Orthorhombic MnPbSb2O8 from first principles

This crystal was built from MnSnSb2O8 (Cmmm) by replacing Sn by Pb.

How was it computed?
Our DFT code relaxed the cell in r2SCAN, with our DFT code's soft PAW datasets, plane waves to 500 eV, Gaussian smearing of 0.1 eV. A copy was also relaxed with the hybrid HSE06 (our DFT code) and PBEsol (our DFT code).

Computing times, on virtual CPUs of a shared Intel Xeon server
Method | k-points | One run
r2SCAN (our DFT code) | 7×7×5 | 3.8 min on 2 CPUs
PBEsol (our DFT code) | 7×7×5 | 2.1 min on 1 CPU
rMS-RPBEl (VASP) | 7×7×5 | not given
r2SCAN+rVV10 (our DFT code) | 7×7×5 | 93 s on 2 CPUs
HSE06 (our DFT code) | 7×7×5 | 3.3 min on 8 CPUs
PBEsol+DMFT (w2dynamics) | 8×8×6 | not given
One run is the wall time to compute the 12-atom cell from scratch, at fixed geometry with those k-points, plus any analysis of its bands, orbitals and charges, which differs between methods. DMFT's k-points and times are for primitive cells, which can have fewer atoms, and one run covers its bands and all the iterations of its loop.

r2SCAN tends to overstate a metal's moments. The formation energy's elemental references include antiferromagnetic fcc Mn. HSE06 tends to make a metal's bands too wide and its moments too large, so a GGA is often nearer to measurement. Bulk MnPbSb2O8 was computed with parallel spins. At its relaxed geometry under PBEsol, the lower of two antiparallel starts ends about 30 meV per magnetic atom higher, and no other order was tried.

What does the calculation predict?
Property | Method and value
Formation energy (eV/atom) | r2SCAN gives −1.488, HSE06 gives −1.300, PBEsol gives −1.336
Spin moment per atom (μB) | r2SCAN gives 0.29, HSE06 gives 0.26, PBEsol gives 0.29
Volume per atom (Å³) | r2SCAN gives 12.58, HSE06 gives 12.58, PBEsol gives 12.56
Bulk modulus (GPa) | r2SCAN gives 147, PBEsol gives 136

It has no band gap in r2SCAN. It has none in HSE06 either. Dynamical mean-field theory (PBEsol+DMFT in w2dynamics; U = 6.8 eV and J = 0.76 eV on Mn d; a static U of 8 eV on O p and 2 eV on Sb p) describes the paramagnet at 600 K. Such results depend on U and J, and some true Mott insulators stay metals. The paramagnet is a metal whose carriers scatter off the localised d electrons of Mn, so no mass enhancement is given. It has unscreened d moments of up to 3.9 μB.

What is known of its stability?
At 0 K, PBEsol finds no imaginary vibration at the zone centre.

Where are the atoms?
data_MnPbSb2O8
_symmetry_space_group_name_H-M 'Cmmm'
_symmetry_Int_Tables_number 65
_cell_length_a 6.625
_cell_length_b 7.21
_cell_length_c 6.321
_cell_angle_alpha 90
_cell_angle_beta 90
_cell_angle_gamma 90
loop_
_atom_site_label
_atom_site_fract_x
_atom_site_fract_y
_atom_site_fract_z
O1 0 0.3164 0
O2 0 0.3286 0.5
O3 0.2009 0 0.22
Mn1 0 0 0
Pb1 0 0 0.5
Sb1 0 0.5 0.2396